Relaxed structures: AlBN2

One point defect at a time was put into AlBN2: Al vacancy; B-on-Al antisite. The perfect cell has 64 atoms. Its lattice was held, and the atoms relaxed.

A neutral Al vacancy in AlBN2 (R3m), 64-atom cell, spin-polarized, relaxed in r2SCAN (VASP):
{"group": "R3m", "cell": {"a": 11.41, "c": 13.969}, "sites": [["Al", "9b", 0.0838, 0.1676, 0.4145], ["Al", "9b", 0.167, 0.3339, 0.0826], ["Al", "9b", 0.1673, 0.0837, 0.0832], ["Al", "18c", 0.0015, 0.2449, 0.7487], ["B", "3a", 0, 0, 0.2548], ["B", "9b", 0.0841, 0.1683, 0.9216], ["B", "9b", 0.1562, 0.0781, 0.587], ["B", "9b", 0.168, 0.336, 0.5879], ["B", "18c", 0.0014, 0.2506, 0.2551], ["N", "3a", 0, 0, 0.3631], ["N", "3a", 0, 0, 0.8948], ["N", "9b", 0.0035, 0.5018, 0.8832], ["N", "9b", 0.082, 0.1641, 0.5477], ["N", "9b", 0.0834, 0.1667, 0.031], ["N", "9b", 0.162, 0.081, 0.6924], ["N", "9b", 0.167, 0.0835, 0.2172], ["N", "9b", 0.1671, 0.3342, 0.6961], ["N", "18c", 0.0016, 0.2531, 0.3642], ["N", "18c", 0.0847, 0.4179, 0.5495]]}

A neutral Al vacancy in AlBN2 (R3m), 64-atom cell, spin-polarized, relaxed in PBEsol (Quantum ESPRESSO) (doubtful):
{"group": "R3m", "cell": {"a": 11.389, "c": 14.022}, "sites": [["Al", "9b", 0.084, 0.1679, 0.6647], ["Al", "9b", 0.167, 0.3341, 0.3328], ["Al", "9b", 0.1676, 0.0838, 0.3338], ["Al", "18c", 0.0013, 0.244, 0.9994], ["B", "3a", 0, 0, 0.5046], ["B", "9b", 0.0819, 0.1638, 0.1713], ["B", "9b", 0.1566, 0.0783, 0.8364], ["B", "9b", 0.1677, 0.3353, 0.8376], ["B", "18c", 0.0008, 0.2516, 0.5049], ["N", "3a", 0, 0, 0.1444], ["N", "3a", 0, 0, 0.6124], ["N", "9b", 0.0026, 0.5013, 0.1338], ["N", "9b", 0.0822, 0.1645, 0.798], ["N", "9b", 0.0833, 0.1665, 0.2808], ["N", "9b", 0.1608, 0.0804, 0.9414], ["N", "9b", 0.1669, 0.3338, 0.9455], ["N", "9b", 0.1675, 0.0838, 0.468], ["N", "18c", 0.0018, 0.2536, 0.6133], ["N", "18c", 0.0849, 0.4173, 0.8002]]}

A neutral B-on-Al antisite in AlBN2 (R3m), 64-atom cell, relaxed in r2SCAN (VASP):
{"group": "R3m", "cell": {"a": 11.41, "c": 13.969}, "sites": [["Al", "9b", 0.0005, 0.5003, 0.749], ["Al", "9b", 0.0835, 0.1669, 0.416], ["Al", "9b", 0.1667, 0.0834, 0.0814], ["Al", "18c", 0.0003, 0.2458, 0.7492], ["B", "3a", 0, 0, 0.2544], ["B", "3a", 0, 0, 0.7421], ["B", "9b", 0.0835, 0.167, 0.918], ["B", "9b", 0.159, 0.0795, 0.59], ["B", "9b", 0.167, 0.334, 0.5883], ["B", "18c", 0.0014, 0.2521, 0.2551], ["N", "3a", 0, 0, 0.3636], ["N", "3a", 0, 0, 0.8701], ["N", "9b", 0.0004, 0.5002, 0.3632], ["N", "9b", 0.0819, 0.1637, 0.5505], ["N", "9b", 0.0829, 0.1658, 0.0278], ["N", "9b", 0.1486, 0.0743, 0.7018], ["N", "9b", 0.1665, 0.0833, 0.2162], ["N", "9b", 0.1678, 0.3356, 0.2181], ["N", "18c", 0.0019, 0.2527, 0.3644], ["N", "18c", 0.0826, 0.4155, 0.5495]]}

A neutral B-on-Al antisite in AlBN2 (R3m), 64-atom cell, relaxed in PBEsol (Quantum ESPRESSO):
{"group": "R3m", "cell": {"a": 11.389, "c": 14.022}, "sites": [["Al", "9b", 0.0006, 0.5003, 0.9995], ["Al", "9b", 0.0835, 0.1669, 0.6666], ["Al", "9b", 0.1667, 0.0834, 0.3318], ["Al", "18c", 0.0002, 0.2457, 0.9996], ["B", "3a", 0, 0, 0.5042], ["B", "3a", 0, 0, 0.9919], ["B", "9b", 0.0835, 0.167, 0.1675], ["B", "9b", 0.1597, 0.0798, 0.8401], ["B", "9b", 0.1668, 0.3336, 0.838], ["B", "18c", 0.0012, 0.252, 0.5049], ["N", "3a", 0, 0, 0.1197], ["N", "3a", 0, 0, 0.6129], ["N", "9b", 0.0005, 0.5002, 0.6125], ["N", "9b", 0.082, 0.1641, 0.8012], ["N", "9b", 0.0829, 0.1657, 0.2768], ["N", "9b", 0.148, 0.074, 0.9513], ["N", "9b", 0.1665, 0.0833, 0.4668], ["N", "9b", 0.1679, 0.3359, 0.4688], ["N", "18c", 0.0019, 0.2527, 0.6137], ["N", "18c", 0.0824, 0.4154, 0.8]]}
